Relaxed structures: CdZnSeTe

Biaxial strain was applied to CdZnSeTe in the (100) plane. Positive strain is tensile. Indices refer to the conventional cell of the ordered crystal (Pmm2). On the tetragonal axes of the simpler crystal in which Se and Te aren't told apart, (100) is of the type {100}. The atoms and the rest of the lattice relaxed, so that the only stress is the imposed one.

CdZnSeTe (Pmm2), relaxed in BLYP+D3 (SIESTA):
{"group": "Pmm2", "cell": {"a": 4.327, "b": 4.387, "c": 6.136}, "sites": [["Cd", "1a", 0, 0, 0.0209], ["Se", "1b", 0, 0.5, 0.2677], ["Te", "1c", 0.5, 0, 0.7287], ["Zn", "1d", 0.5, 0.5, 0.4827]]}

CdZnSeTe (Pmm2), -0.8% biaxial strain in the (100) plane, relaxed in PBE (VASP):
{"group": "Pmm2", "cell": {"a": 4.353, "b": 4.369, "c": 6.168}, "sites": [["Cd", "1a", 0, 0, 0.9828], ["Se", "1c", 0.5, 0, 0.7285], ["Te", "1b", 0, 0.5, 0.2718], ["Zn", "1d", 0.5, 0.5, 0.5169]]}

CdZnSeTe (Pmm2), -0.8% biaxial strain in the (100) plane, relaxed in BLYP+D3 (SIESTA):
{"group": "Pmm2", "cell": {"a": 4.35, "b": 4.359, "c": 6.089}, "sites": [["Cd", "1a", 0, 0, 0.9808], ["Se", "1c", 0.5, 0, 0.7304], ["Te", "1b", 0, 0.5, 0.2699], ["Zn", "1d", 0.5, 0.5, 0.5189]]}

CdZnSeTe (Pmm2), -1.6% biaxial strain in the (100) plane, relaxed in PBE (VASP):
{"group": "Pmm2", "cell": {"a": 4.317, "b": 4.4, "c": 6.118}, "sites": [["Cd", "1a", 0, 0, 0.9842], ["Se", "1c", 0.5, 0, 0.7269], ["Te", "1b", 0, 0.5, 0.2705], ["Zn", "1d", 0.5, 0.5, 0.5184]]}

CdZnSeTe (Pmm2), -1.6% biaxial strain in the (100) plane, relaxed in BLYP+D3 (SIESTA):
{"group": "Pmm2", "cell": {"a": 4.315, "b": 4.396, "c": 6.04}, "sites": [["Cd", "1a", 0, 0, 0.9827], ["Se", "1c", 0.5, 0, 0.7285], ["Te", "1b", 0, 0.5, 0.2683], ["Zn", "1d", 0.5, 0.5, 0.5205]]}

CdZnSeTe (Pmm2), -2.4% biaxial strain in the (100) plane, relaxed in PBE (VASP):
{"group": "Pmm2", "cell": {"a": 4.282, "b": 4.432, "c": 6.068}, "sites": [["Cd", "1a", 0, 0, 0.9857], ["Se", "1c", 0.5, 0, 0.7253], ["Te", "1b", 0, 0.5, 0.2692], ["Zn", "1d", 0.5, 0.5, 0.5199]]}

CdZnSeTe (Pmm2), -2.4% biaxial strain in the (100) plane, relaxed in PBEsol (GPAW):
{"group": "Pmm2", "cell": {"a": 4.196, "b": 4.348, "c": 5.941}, "sites": [["Cd", "1a", 0, 0, 0.986], ["Se", "1c", 0.5, 0, 0.725], ["Te", "1b", 0, 0.5, 0.2684], ["Zn", "1d", 0.5, 0.5, 0.5207]]}

CdZnSeTe (Pmm2), -2.4% biaxial strain in the (100) plane, relaxed in r2SCAN (GPAW):
{"group": "Pmm2", "cell": {"a": 4.227, "b": 4.372, "c": 5.994}, "sites": [["Cd", "1a", 0, 0, 0.9857], ["Se", "1c", 0.5, 0, 0.7245], ["Te", "1b", 0, 0.5, 0.2697], ["Zn", "1d", 0.5, 0.5, 0.5201]]}

CdZnSeTe (Pmm2), -2.4% biaxial strain in the (100) plane, relaxed in BLYP+D3 (SIESTA):
{"group": "Pmm2", "cell": {"a": 4.28, "b": 4.432, "c": 5.991}, "sites": [["Cd", "1a", 0, 0, 0.9848], ["Se", "1c", 0.5, 0, 0.7263], ["Te", "1b", 0, 0.5, 0.2666], ["Zn", "1d", 0.5, 0.5, 0.5223]]}

CdZnSeTe (Pmm2), -2.4% biaxial strain in the (100) plane, other dimensions held, relaxed in PBE (VASP):
{"group": "Pmm2", "cell": {"a": 4.282, "b": 4.34, "c": 6.068}, "sites": [["Cd", "1a", 0, 0, 0.9835], ["Se", "1c", 0.5, 0, 0.7269], ["Te", "1b", 0, 0.5, 0.2711], ["Zn", "1d", 0.5, 0.5, 0.5185]]}

CdZnSeTe (Pmm2), -2.4% biaxial strain in the (100) plane, other dimensions held, relaxed in BLYP+D3 (SIESTA):
{"group": "Pmm2", "cell": {"a": 4.28, "b": 4.326, "c": 5.991}, "sites": [["Cd", "1a", 0, 0, 0.982], ["Se", "1c", 0.5, 0, 0.7291], ["Te", "1b", 0, 0.5, 0.2689], ["Zn", "1d", 0.5, 0.5, 0.52]]}
